Relaxed structures: AuInSn2

The amount of Zn in AuInSn2 was varied, by putting it in place of one Au atom in cells of 32 and 16 atoms. In each cell the atoms and the lattice relaxed.

AuInSn2 (P-6m2), relaxed in PBEsol (VASP):
{"group": "P-6m2", "cell": {"a": 4.378, "c": 12.251}, "sites": [["Au", "2g", 0, 0, 0.3833], ["In", "2g", 0, 0, 0.1376], ["Sn", "1e", "2/3", "1/3", 0], ["Sn", "1f", "2/3", "1/3", 0.5], ["Sn", "2h", "1/3", "2/3", 0.2864]]}

Zn substituting for Au in AuInSn2 (P-6m2), 12.5% Zn, relaxed in r2SCAN (VASP):
{"group": "P3m1", "cell": {"a": 8.814, "c": 12.341}, "sites": [["Au", "1a", 0, 0, 0.4224], ["Au", "3d", 0.0065, 0.5032, 0.3725], ["Au", "3d", 0.5003, 0.0007, 0.6126], ["In", "1a", 0, 0, 0.1277], ["In", "1a", 0, 0, 0.8685], ["In", "3d", 0.0244, 0.5122, 0.8616], ["In", "3d", 0.5047, 0.0093, 0.1362], ["Sn", "1b", "1/3", "2/3", 0.0282], ["Sn", "1b", "1/3", "2/3", 0.4935], ["Sn", "1c", "2/3", "1/3", 0.2919], ["Sn", "1c", "2/3", "1/3", 0.7158], ["Sn", "3d", 0.1534, 0.3068, 0.2917], ["Sn", "3d", 0.1688, 0.3375, 0.7101], ["Sn", "3d", 0.3463, 0.1732, 0.9888], ["Sn", "3d", 0.3469, 0.1734, 0.499], ["Zn", "1a", 0, 0, 0.6346]]}

Zn substituting for Au in AuInSn2 (P-6m2), 12.5% Zn, relaxed in PBEsol (VASP):
{"group": "P3m1", "cell": {"a": 8.714, "c": 12.323}, "sites": [["Au", "1a", 0, 0, 0.4149], ["Au", "3d", 0.0097, 0.5049, 0.3765], ["Au", "3d", 0.5017, 0.0034, 0.6141], ["In", "1a", 0, 0, 0.1213], ["In", "1a", 0, 0, 0.8634], ["In", "3d", 0.0475, 0.5237, 0.864], ["In", "3d", 0.5117, 0.0235, 0.1394], ["Sn", "1b", "1/3", "2/3", 0.0471], ["Sn", "1b", "1/3", "2/3", 0.4953], ["Sn", "1c", "2/3", "1/3", 0.3001], ["Sn", "1c", "2/3", "1/3", 0.7246], ["Sn", "3d", 0.1547, 0.3094, 0.2869], ["Sn", "3d", 0.1667, 0.3335, 0.7077], ["Sn", "3d", 0.3454, 0.1727, 0.4998], ["Sn", "3d", 0.3541, 0.177, 0.9809], ["Zn", "1a", 0, 0, 0.6256]]}

Zn substituting for Au in AuInSn2 (P-6m2), 25% Zn, relaxed in r2SCAN (VASP):
16
Lattice="4.4697 0 0 -2.2348 3.8709 0 0 0 23.858" pbc="T T T"
Sn 2.235 1.29 0.004
In 0 0 1.627
Sn 0 2.581 3.472
Au 0 0 4.643
Sn 2.235 1.29 5.941
Zn 0 0 7.369
Sn 0 2.581 8.479
In 0 0 10.273
Sn 2.235 1.29 11.954
In 0 0 13.514
Sn 0 2.581 15.32
Au 0 0 16.458
Sn 2.235 1.29 17.875
Au 0 0 19.316
Sn 0 2.581 20.442
In 0 0 22.247

Zn substituting for Au in AuInSn2 (P-6m2), 25% Zn, relaxed in PBEsol (VASP):
16
Lattice="4.4363 0 0 -2.2182 3.842 0 0 0 23.7108" pbc="T T T"
Sn 2.218 1.281 0.01
In 0 0 1.635
Sn 0 2.561 3.445
Au 0 0 4.615
Sn 2.218 1.281 5.915
Zn 0 0 7.311
Sn 0 2.561 8.428
In 0 0 10.198
Sn 2.218 1.281 11.87
In 0 0 13.442
Sn 0 2.561 15.214
Au 0 0 16.363
Sn 2.218 1.281 17.771
Au 0 0 19.188
Sn 0 2.561 20.324
In 0 0 22.1
